Magnetic moments of LiFeOF2 (C2/c)

The starting structure is Materials Project mp-849274.

Method
VASP relaxed the atoms and the lattice in PBE+U, with PBE PAW potentials (Li_sv, O, F, Fe_pv), a 520 eV cutoff, Gaussian smearing of 0.05 eV, U = 5.3 eV on Fe d and 4×4×5 k-points along the computed cell's own vectors. r2SCAN was run once at that geometry, with no U, from the same starting spins. The spins are collinear and spin–orbit coupling is left out, so no moment has an orbital part. An atom's moment is the part within a sphere round it, so the atoms' moments needn't add up to the cell's. In a test, such moments on V to Ni lay typically 0.2 to 0.4 μB from measured ordered moments. In a test, a search of spin orders like the one below ended with antiparallel spins for three in four known antiferromagnets, and with parallel ones for seven in eight ferromagnets.

Computing times, on virtual CPUs of a shared Intel Xeon server
Method | k-points | Work | Runs | Total CPU time
PBE+U (VASP) | 4×4×5 | 1 cell of 20 atoms, relaxed | 6 | 2.9 h
r2SCAN (VASP) | 4×4×5 | 1 cell of 20 atoms, fixed geometry | 1 | 68 min
A total includes any relaxation, mostly from another method's geometry, and further runs for band edges, spin states, other properties or references, whose cells and meshes can differ.

The PBE+U formation energy is against the pure elements, each relaxed by the same method but with no U on Fe. It includes the fitted corrections of Wang et al. (2021) that the Materials Project uses: −0.687 eV for each O, −0.462 eV for each F and −2.256 eV for each Fe. In a test on known compounds, such values lay typically 0.05 eV per atom from measured enthalpies, and over 0.18 in one case of ten. It doesn't show whether the crystal is stable against other compounds.

Structure
The crystal is monoclinic (C2/c). Its 20-atom cell in POSCAR format:
LiFeOF2
1.0
4.8782 -4.439 0.0045
4.8782 4.439 0.0045
-0.7978 0 5.2126
Li O F Fe
4 4 8 4
Direct
0.6048 0.783 0.3278
0.783 0.6048 0.8278
0.217 0.3952 0.1722
0.3952 0.217 0.6722
0.8041 0.9903 0.3934
0.9903 0.8041 0.8934
0.0097 0.1959 0.1066
0.1959 0.0097 0.6066
0.7135 0.5394 0.1478
0.3624 0.8583 0.1119
0.5394 0.7135 0.6478
0.8583 0.3624 0.6119
0.1417 0.6376 0.3881
0.4606 0.2865 0.3522
0.6376 0.1417 0.8881
0.2865 0.4606 0.8522
0.0738 0.9262 0.25
0.7405 0.2595 0.25
0.2595 0.7405 0.75
0.9262 0.0738 0.75

Spin moments in μB, in the same order of atoms:
PBE+U: 0.00 0.00 0.00 0.00 0.13 −0.13 0.13 −0.13 0.07 −0.01 −0.07 0.01 −0.01 0.07 0.01 −0.07 4.30 4.36 −4.36 −4.30
r2SCAN: 0.00 0.00 0.00 0.00 0.16 −0.16 0.16 −0.16 0.08 −0.02 −0.08 0.02 −0.02 0.08 0.02 −0.08 4.11 4.20 −4.20 −4.11

Results
Net spin moment of the 20-atom cell: PBE+U gives 0.00 μB, r2SCAN gives 0.00 μB
Formation energy: PBE+U gives −2.544 eV/atom
Volume: PBE+U gives 11.29 Å³ per atom

In PBE+U the state given has antiparallel spins that cancel, and a gap at the computed k-points. Its spins started with sizes of 5 μB on Fe. The crystal was first relaxed from a start with parallel spins, and two other patterns of signs were then tried at that geometry. The lower lay 27 meV per atom of Fe below the first state, so it was relaxed in its turn and is the one given. The first had parallel spins, with a net moment of 20.00 μB for this cell. An order that wasn't tried may lie lower. The relaxation kept the symmetry of the atoms and their starting spins. Any distortions of under 0.02 Å were then averaged out.